Relaxed structures: Hf4C3N

In Hf4C3N, every Hf atom was replaced by Ti, Zr or Nb. Each began in the structure of Hf4C3N, and the atoms and the lattice relaxed within its symmetry.

Hf4C3N (P4/mmm), relaxed in MS0 (VASP):
{"group": "P4/mmm", "cell": {"a": 3.244, "c": 9.201}, "sites": [["C", "1b", 0, 0, 0.5], ["C", "2h", 0.5, 0.5, 0.2456], ["Hf", "1c", 0.5, 0.5, 0], ["Hf", "1d", 0.5, 0.5, 0.5], ["Hf", "2g", 0, 0, 0.2525], ["N", "1a", 0, 0, 0]]}

Ti4C3N (P4/mmm), relaxed in PBEsol (our DFT code):
{"group": "P4/mmm", "cell": {"a": 3.02, "c": 8.538}, "sites": [["C", "1b", 0, 0, 0.5], ["C", "2h", 0.5, 0.5, 0.2475], ["N", "1a", 0, 0, 0], ["Ti", "1c", 0.5, 0.5, 0], ["Ti", "1d", 0.5, 0.5, 0.5], ["Ti", "2g", 0, 0, 0.2495]]}

Ti4C3N (P4/mmm), relaxed in MS0 (VASP):
{"group": "P4/mmm", "cell": {"a": 3.048, "c": 8.616}, "sites": [["C", "1b", 0, 0, 0.5], ["C", "2h", 0.5, 0.5, 0.2473], ["N", "1a", 0, 0, 0], ["Ti", "1c", 0.5, 0.5, 0], ["Ti", "1d", 0.5, 0.5, 0.5], ["Ti", "2g", 0, 0, 0.2503]]}

Zr4C3N (P4/mmm), relaxed in PBEsol (our DFT code):
{"group": "P4/mmm", "cell": {"a": 3.281, "c": 9.29}, "sites": [["C", "1b", 0, 0, 0.5], ["C", "2h", 0.5, 0.5, 0.2465], ["N", "1a", 0, 0, 0], ["Zr", "1c", 0.5, 0.5, 0], ["Zr", "1d", 0.5, 0.5, 0.5], ["Zr", "2g", 0, 0, 0.2505]]}

Zr4C3N (P4/mmm), relaxed in MS0 (VASP):
{"group": "P4/mmm", "cell": {"a": 3.305, "c": 9.367}, "sites": [["C", "1b", 0, 0, 0.5], ["C", "2h", 0.5, 0.5, 0.2458], ["N", "1a", 0, 0, 0], ["Zr", "1c", 0.5, 0.5, 0], ["Zr", "1d", 0.5, 0.5, 0.5], ["Zr", "2g", 0, 0, 0.2516]]}

Nb4C3N (P4/mmm), relaxed in PBEsol (our DFT code):
{"group": "P4/mmm", "cell": {"a": 3.131, "c": 8.887}, "sites": [["C", "1b", 0, 0, 0.5], ["C", "2h", 0.5, 0.5, 0.2502], ["N", "1a", 0, 0, 0], ["Nb", "1c", 0.5, 0.5, 0], ["Nb", "1d", 0.5, 0.5, 0.5], ["Nb", "2g", 0, 0, 0.2513]]}

Nb4C3N (P4/mmm), relaxed in MS0 (VASP):
{"group": "P4/mmm", "cell": {"a": 3.144, "c": 8.927}, "sites": [["C", "1b", 0, 0, 0.5], ["C", "2h", 0.5, 0.5, 0.2501], ["N", "1a", 0, 0, 0], ["Nb", "1c", 0.5, 0.5, 0], ["Nb", "1d", 0.5, 0.5, 0.5], ["Nb", "2g", 0, 0, 0.2524]]}

Nb4C3N (P4/mmm), held on the lattice of Hf4C3N, relaxed in r2SCAN (our DFT code):
{"group": "P4/mmm", "cell": {"a": 3.259, "c": 9.245}, "sites": [["C", "1b", 0, 0, 0.5], ["C", "2h", 0.5, 0.5, 0.2497], ["N", "1a", 0, 0, 0], ["Nb", "1c", 0.5, 0.5, 0], ["Nb", "1d", 0.5, 0.5, 0.5], ["Nb", "2g", 0, 0, 0.2552]]}

Nb4C3N (P4/mmm), held on the lattice of Hf4C3N, relaxed in PBEsol (our DFT code):
{"group": "P4/mmm", "cell": {"a": 3.238, "c": 9.181}, "sites": [["C", "1b", 0, 0, 0.5], ["C", "2h", 0.5, 0.5, 0.2503], ["N", "1a", 0, 0, 0], ["Nb", "1c", 0.5, 0.5, 0], ["Nb", "1d", 0.5, 0.5, 0.5], ["Nb", "2g", 0, 0, 0.2532]]}

Nb4C3N (P4/mmm), held on the lattice of Hf4C3N, relaxed in MS0 (VASP):
{"group": "P4/mmm", "cell": {"a": 3.244, "c": 9.201}, "sites": [["C", "1b", 0, 0, 0.5], ["C", "2h", 0.5, 0.5, 0.2498], ["N", "1a", 0, 0, 0], ["Nb", "1c", 0.5, 0.5, 0], ["Nb", "1d", 0.5, 0.5, 0.5], ["Nb", "2g", 0, 0, 0.2557]]}
